Computed properties of Rb2PN5 (Fmmm)

This crystal was derived from RbN3 (I4/mcm) by replacing 16.7% of the N by P in an ordered pattern.

Method
Our DFT code relaxed the cell in r2SCAN, with our DFT code's soft PAW datasets, plane waves to 500 eV, Gaussian smearing of 0.02 eV. That geometry also served for the hybrid HSE06 (our DFT code). A copy was also relaxed with PBEsol (our DFT code).

Computing times, on virtual CPUs of a shared AMD EPYC server
Method | k-points | One run
r2SCAN (our DFT code) | 5×5×5 | 29 s on 1 CPU
PBEsol (our DFT code) | 5×5×5 | 20 s on 1 CPU
r2SCAN+D3(BJ) (our DFT code) | 5×5×5 | 15 s on 1 CPU
DD-PBE0 (VASP) | 3×3×3 | not given
HSE06 (our DFT code) | 3×3×3 | 27 s on 1 CPU
HSE06+BSE (VASP) | 6×6×6 | not given
One run is the wall time to compute the 8-atom cell from scratch, at fixed geometry with those k-points, plus any analysis of its bands, orbitals and charges, which differs between methods. One run of DD-PBE0 (VASP) leaves out the run for its permittivity. The time of a method with +BSE in its name includes its semilocal bands and screening, but not the run whose gap it borrows.

The formation energy's elemental references include orthorhombic P.

Structure
data_Rb2PN5
_symmetry_space_group_name_H-M 'Fmmm'
_symmetry_Int_Tables_number 69
_cell_length_a 7.454
_cell_length_b 8.931
_cell_length_c 9.629
_cell_angle_alpha 90
_cell_angle_beta 90
_cell_angle_gamma 90
loop_
_atom_site_label
_atom_site_fract_x
_atom_site_fract_y
_atom_site_fract_z
P1 0 0 0
N1 0 0 0.5
N2 0 0 0.1567
N3 0 0.3681 0
Rb1 0.25 0.25 0.25

Properties
Property | Method and value
Band gap (eV) | r2SCAN gives 2.28, HSE06 gives 3.21, PBEsol gives 1.88
Formation energy (eV/atom) | r2SCAN gives −0.069, PBEsol gives −0.034
Volume per atom (Å³) | r2SCAN gives 20.03, PBEsol gives 19.62
Mean static permittivity | r2SCAN gives 6.1, PBEsol gives 7.4
Bulk modulus (GPa) | PBEsol gives 19
Harmonic-mean electron mass (m_e) | r2SCAN gives 1.075, PBEsol gives 1.052

In r2SCAN the valence edge is mainly N p. The hybrid DD-PBE0 in the program VASP disagrees on the band gap, giving 4.99 eV. Excitons were added by the Bethe-Salpeter equation (HSE06+BSE, in VASP), on r2SCAN bands moved rigidly to the gap of HSE06. In tests, such excitons' binding energies lay 10 to 90% above those of published calculations. The ions are held still. In a polar crystal their screening weakens the real binding, at times severalfold if it is well under 1 eV. In HSE06+BSE, the lowest direct exciton's binding energy is 2.50 eV. The binding energy counts from the smallest direct gap, and that exciton is dark or weak.

Stability
At 0 K, r2SCAN finds no imaginary vibration at the zone centre. Its r2SCAN energy of mixing from RbN3 and RbP3 in the I4/mcm structure is +86 meV/atom.